Monoclinic Rb2AcYS4 from first principles

Rb2AcYS4 was built from Rb2AcYSe4 (P2/m) by replacing Se by S.

We optimised the atoms and lattice with plane-wave r2SCAN in our DFT code, keeping the symmetry. We then ran the hybrid HSE06 (our DFT code) on the result. For comparison we relaxed it with PBEsol (our DFT code) and the machine-learned potential SevenNet-l3i5.

Computing times, on virtual CPUs of a shared AMD EPYC server
Method | k-points | One run
r2SCAN (our DFT code) | 4×6×3 | 65 s on 1 CPU
PBEsol (our DFT code) | 4×6×3 | 55 s on 1 CPU
rMGGAC (VASP) | 4×6×3 | not given
HSE06 (our DFT code) | 2×3×2 | 62 s on 1 CPU
TPSSh (VASP) | 2×3×2 | not given
SevenNet-l3i5 | n/a | under 1 s on 1 CPU
One run is the wall time to compute the 8-atom cell from scratch, at fixed geometry with those k-points, plus any analysis of its bands, orbitals and charges, which differs between methods.

Spin-orbit coupling is left out of the properties listed below, though the crystal holds Ac. The formation energy's elemental references include the S8 molecule.

data_Rb2AcYS4
_symmetry_space_group_name_H-M 'P2/m'
_symmetry_Int_Tables_number 10
_cell_length_a 7.4
_cell_length_b 4.262
_cell_length_c 8.063
_cell_angle_alpha 90
_cell_angle_beta 107.7
_cell_angle_gamma 90
loop_
_atom_site_label
_atom_site_fract_x
_atom_site_fract_y
_atom_site_fract_z
S1 0.2154 0 0.6946
S2 0.247 0.5 0.2985
Rb1 0 0 0
Rb2 0.5 0.5 0
Y1 0 0.5 0.5
Ac1 0.5 0 0.5

Rb has 6 S at 3.32 to 3.47 Å; Ac has 6 S at 2.97 to 2.98 Å; Y has 6 S at 2.79 to 2.83 Å.

Property | r2SCAN | HSE06 | PBEsol | SevenNet-l3i5
Band gap (eV) | 2.88 | 3.43 | 2.34 | n/a
Formation energy (eV/atom) | −2.170 | n/a | −1.890 | −1.855
Volume per atom (Å³) | 30.28 | n/a | 29.18 | 30.58
Mean static permittivity | 11.8 | n/a | 12.8 | n/a
Bulk modulus (GPa) | n/a | n/a | 41 | 34
Harmonic-mean hole mass (m_e) | 0.73 | n/a | 0.64 | n/a
Long-wavelength refractive index | 2.06 | n/a | 2.19 | n/a

In r2SCAN the gap is nearly direct; the valence edge is mainly S p; the conduction edge is mainly Y d and Ac d.

At 0 K, r2SCAN finds no imaginary vibration at the zone centre.